Relaxed structures: Sc3PdO

One point defect at a time was put into Sc3PdO: Sc vacancy (14-fold site); Sc vacancy (15-fold site). The perfect cell has 30 atoms. Its lattice was held, and the atoms relaxed.

A neutral Sc vacancy (14-fold site) in Sc3PdO (Cmcm), 30-atom cell, relaxed in r2SCAN:
{"group": "Amm2", "cell": {"a": 8.559, "b": 10.007, "c": 11.578}, "sites": [["O", "4c", 0.2659, 0, 0.3217], ["O", "8f", 0.246, 0.1741, 0.8358], ["Pd", "2a", 0, 0, 0.0752], ["Pd", "2b", 0.5, 0, 0.5851], ["Pd", "4d", 0, 0.1637, 0.5831], ["Pd", "4e", 0.5, 0.1781, 0.0833], ["Sc", "2b", 0.5, 0, 0.2712], ["Sc", "4c", 0.1926, 0, 0.7108], ["Sc", "4c", 0.3137, 0, 0.9649], ["Sc", "4d", 0, 0.1617, 0.8898], ["Sc", "4e", 0.5, 0.1645, 0.7834], ["Sc", "8f", 0.187, 0.1619, 0.2069], ["Sc", "8f", 0.3036, 0.1596, 0.4598]]}

A neutral Sc vacancy (14-fold site) in Sc3PdO (Cmcm), 30-atom cell, relaxed in PBEsol:
{"group": "Amm2", "cell": {"a": 8.471, "b": 9.92, "c": 11.474}, "sites": [["O", "4c", 0.2643, 0, 0.3222], ["O", "8f", 0.2464, 0.1728, 0.8357], ["Pd", "2a", 0, 0, 0.0751], ["Pd", "2b", 0.5, 0, 0.5848], ["Pd", "4d", 0, 0.1623, 0.5832], ["Pd", "4e", 0.5, 0.1812, 0.0825], ["Sc", "2b", 0.5, 0, 0.2718], ["Sc", "4c", 0.1957, 0, 0.7108], ["Sc", "4c", 0.3122, 0, 0.9662], ["Sc", "4d", 0, 0.1619, 0.8886], ["Sc", "4e", 0.5, 0.1652, 0.7853], ["Sc", "8f", 0.189, 0.1626, 0.2062], ["Sc", "8f", 0.2999, 0.1589, 0.4596]]}

A neutral Sc vacancy (15-fold site) in Sc3PdO (Cmcm), 30-atom cell, relaxed in r2SCAN:
29
Lattice="5.0036 5.789 0 -5.0036 5.789 0 0 0 8.5593" pbc="T T T"
O 1.668 5.796 0.023
Sc -0.033 4.305 0.544
Sc 3.369 4.305 0.544
Sc 0.004 0.576 2.097
Pd -1.771 2.842 2.135
Pd 1.668 2.817 2.082
Sc -1.672 6.365 2.097
Pd 0.103 8.631 2.135
Sc 1.668 6.342 2.155
Sc -3.336 4.334 3.818
Sc -0.02 4.271 3.77
Sc 3.356 4.271 3.77
O -1.654 5.788 4.293
O 1.668 5.754 4.275
O 4.989 5.788 4.293
Sc -3.336 7.233 4.812
Sc -0.015 7.245 4.761
Sc 3.351 7.245 4.761
Pd 1.668 8.688 6.248
Pd -0.022 2.947 6.438
Sc 1.668 5.16 6.428
Pd -1.645 8.736 6.438
Sc -1.666 5.178 6.489
Sc -0.002 10.967 6.489
Sc -3.336 7.259 8.048
Sc 0.024 7.331 8.062
Sc 3.312 7.331 8.062
O -1.505 5.929 8.557
O 4.84 5.929 8.557

A neutral Sc vacancy (15-fold site) in Sc3PdO (Cmcm), 30-atom cell, relaxed in PBEsol:
29
Lattice="4.9598 5.7371 0 -4.9598 5.7371 0 0 0 8.4707" pbc="T T T"
O 1.653 5.735 0.017
Sc -0.035 4.263 0.512
Sc 3.342 4.263 0.512
Sc 0.001 0.559 2.083
Pd -1.782 2.843 2.095
Pd 1.653 2.809 2.067
Sc -1.654 6.297 2.083
Sc 1.653 6.264 2.132
Pd 0.129 8.58 2.095
Sc -0.022 4.227 3.747
Sc 3.329 4.227 3.747
Sc -3.306 4.297 3.81
O -1.641 5.737 4.248
O 1.653 5.698 4.233
O 4.948 5.737 4.248
Sc -3.307 7.184 4.743
Sc -0.01 7.184 4.682
Sc 3.316 7.184 4.682
Pd 1.653 8.605 6.21
Pd -0.029 2.903 6.376
Sc -1.652 5.145 6.415
Sc 1.653 5.121 6.356
Pd -1.624 8.64 6.376
Sc -0.001 10.882 6.415
Sc -3.307 7.182 7.988
Sc 0.032 7.265 8.004
Sc 3.274 7.266 8.004
O -1.511 5.875 8.467
O 4.818 5.875 8.467
